Computed properties of NiAuCuIn (P42/mmc)

NiAuCuIn was built from NiAuCuIn (F-43m) by rearranging the Ni and Cu atoms into a pattern of space group P42/mmc.

r2SCAN: meta-GGA DFT (our DFT code), gave the structure
HSE06: hybrid DFT (our DFT code), at the r2SCAN geometry
MACE-MPA-0: machine-learned potential, relaxed for itself

Computing times, on virtual CPUs of a shared AMD EPYC server
Method | k-points | One run
r2SCAN (our DFT code) | 9×9×6 | 65 s on 1 CPU
r2SCAN (VASP) | 9×9×6 | not given
mBEEF (VASP) | 9×9×6 | not given
r2SCAN (our DFT code, second run) | 9×9×6 | 40 s on 1 CPU
HSE06 (our DFT code) | 9×9×6 | 49 s on 12 CPUs
MACE-MPA-0 | n/a | under 1 s on 1 CPU
PBEsol+DMFT (w2dynamics) | 8×8×6 | not given
One run is the wall time to compute the 8-atom cell from scratch, at fixed geometry with those k-points, plus any analysis of its bands, orbitals and charges, which differs between methods. DMFT's k-points and times are for primitive cells, which can have fewer atoms, and one run covers its bands and all the iterations of its loop.

A machine-learned potential finds that this structure, once disturbed, distorts and gains at least 8 meV per atom. The properties listed below are for a state with no moment on Ni. HSE06 tends to make a metal's bands too wide and its moments too large, so a GGA is often nearer to measurement. The density of states is a broadened average over interpolated bands, and can be 20% or more from the value at the Fermi level itself.

Property | Method and value
Formation energy (eV/atom) | r2SCAN gives −0.078, MACE-MPA-0 gives −0.073
Volume per atom (Å³) | r2SCAN gives 14.79, MACE-MPA-0 gives 15.29
Bulk modulus (GPa) | MACE-MPA-0 gives 131
Density of states within 0.4 eV of E_F (states/eV per atom) | r2SCAN gives 0.39, HSE06 gives 0.29

It has no band gap in r2SCAN. It has none in HSE06 either. Dynamical mean-field theory (PBEsol+DMFT in w2dynamics; U = 8.5 eV and J = 0.93 eV on Ni d) describes the paramagnet at 600 K. Such results depend on U and J. The paramagnet is a Fermi liquid. It has a mass enhancement of 1.3 and no large unscreened d moment.

At 0 K, MACE-MPA-0 finds it unstable, with imaginary vibration in a supercell of 64 atoms (down to 39i cm⁻¹).

data_NiAuCuIn
_symmetry_space_group_name_H-M 'P42/mmc'
_symmetry_Int_Tables_number 131
_cell_length_a 4.245
_cell_length_b 4.245
_cell_length_c 6.564
_cell_angle_alpha 90
_cell_angle_beta 90
_cell_angle_gamma 90
loop_
_atom_site_label
_atom_site_fract_x
_atom_site_fract_y
_atom_site_fract_z
Ni1 0 0 0.25
Cu1 0.5 0.5 0.25
In1 0.5 0 0
Au1 0 0.5 0